Relaxed structures: LiPd2Sn

In LiPd2Sn, every Sn atom was replaced by Ga or Cd. Each began in the structure of LiPd2Sn, and the atoms and the lattice relaxed within its symmetry.

LiPd2Ga (Fm-3m), relaxed in PBEsol (VASP):
{"group": "Fm-3m", "cell": {"a": 5.968}, "sites": [["Ga", "4a", 0, 0, 0], ["Li", "4b", 0, 0, 0.5], ["Pd", "8c", 0.25, 0.25, 0.25]]}

LiPd2Ga (Fm-3m), relaxed in r2SCAN (GPAW):
{"group": "Fm-3m", "cell": {"a": 6.009}, "sites": [["Ga", "4a", 0, 0, 0], ["Li", "4b", 0, 0, 0.5], ["Pd", "8c", 0.25, 0.25, 0.25]]}

LiPd2Cd (Fm-3m), relaxed in PBEsol (VASP):
{"group": "Fm-3m", "cell": {"a": 6.234}, "sites": [["Cd", "4a", 0, 0, 0], ["Li", "4b", 0, 0, 0.5], ["Pd", "8c", 0.25, 0.25, 0.25]]}

LiPd2Cd (Fm-3m), relaxed in PBE (GPAW):
{"group": "Fm-3m", "cell": {"a": 6.338}, "sites": [["Cd", "4a", 0, 0, 0], ["Li", "4b", 0, 0, 0.5], ["Pd", "8c", 0.25, 0.25, 0.25]]}

LiPd2Cd (Fm-3m), relaxed in r2SCAN (GPAW):
{"group": "Fm-3m", "cell": {"a": 6.281}, "sites": [["Cd", "4a", 0, 0, 0], ["Li", "4b", 0, 0, 0.5], ["Pd", "8c", 0.25, 0.25, 0.25]]}

LiPd2Ga (Fm-3m), held on the lattice of LiPd2Sn, relaxed in PBEsol (VASP):
{"group": "Fm-3m", "cell": {"a": 6.253}, "sites": [["Ga", "4a", 0, 0, 0], ["Li", "4b", 0, 0, 0.5], ["Pd", "8c", 0.25, 0.25, 0.25]]}

LiPd2Ga (Fm-3m), held on the lattice of LiPd2Sn, relaxed in r2SCAN (GPAW):
{"group": "Fm-3m", "cell": {"a": 6.307}, "sites": [["Ga", "4a", 0, 0, 0], ["Li", "4b", 0, 0, 0.5], ["Pd", "8c", 0.25, 0.25, 0.25]]}
